Computed properties of NbW3Se7S (Pm)

NbW3Se7S was built from NbW3Te8 (Pm; itself made from WTe2 by substitution) by replacing Te by Se, then replacing 12.5% of the Se by S in an ordered pattern.

Method
We optimised the atoms and lattice with plane-wave r2SCAN+D3(BJ) in VASP, keeping the symmetry. For comparison we relaxed it with rev-vdW-DF2 (VASP).

Computing times, on virtual CPUs of a shared Intel Xeon server
Method | k-points | One run
r2SCAN+D3(BJ) (VASP) | 6×10×3 | 3.8 min on 6 CPUs
rev-vdW-DF2 (VASP) | 6×10×3 | 3.4 min on 4 CPUs
r2SCAN (VASP) | 6×10×3 | 6.8 min on 4 CPUs
One run is the wall time to compute the 12-atom cell from scratch, at fixed geometry with those k-points, plus any analysis of its bands, orbitals and charges, which differs between methods.

The formation energy's elemental references include the S8 molecule. The density of states is a broadened average over interpolated bands, and can be 20% or more from the value at the Fermi level itself.

Properties
Method | Formation energy (eV/atom) | Volume per atom (Å³) | Density of states within 0.4 eV of E_F (states/eV per atom)
r2SCAN+D3(BJ) | −0.624 | 20.73 | 0.35
rev-vdW-DF2 | −0.566 | 20.75 | 0.38

It has no band gap in r2SCAN+D3(BJ), and the states at the Fermi level are mainly Se p and W d. The tight-binding model GFN1-xTB disagrees on the volume per atom, giving 18.15 Å³.

Structure
The crystal is monoclinic, Pm (No. 6), with a = 5.948 Å, b = 3.310 Å, c = 12.668 Å, β = 94.3°. Its sites are Nb 1b (0.040, 1/2, 0.5142); S 1b (0.166, 1/2, 0.9084); Se 1a (0.791, 0, 0.3947), 1b (0.307, 1/2, 0.3628), 1a (0.653, 0, 0.8560), 1a (0.182, 0, 0.6587), 1b (0.868, 1/2, 0.1493), 1a (0.359, 0, 0.1147), 1b (0.673, 1/2, 0.6208); W 1a (0.958, 0, 0.0086), 1b (0.569, 1/2, 0.9970), 1a (0.433, 0, 0.5053).